Relaxed structures: Au2CO3

In Au2CO3, every C atom was replaced by Si or Ge. Each began in the structure of Au2CO3, and the atoms and the lattice relaxed within its symmetry.

Au2CO3 (P21/m), relaxed in rev-vdW-DF2 (VASP):
{"group": "P2_1/m", "cell": {"a": 3.045, "b": 9.383, "c": 5.731, "beta": 98.09}, "sites": [["Au", "4f", 0.2174, 0.5682, 0.191], ["C", "2e", 0.1605, 0.25, 0.2472], ["O", "2e", 0.0758, 0.75, 0.9693], ["O", "4f", 0.2726, 0.1328, 0.3559]]}
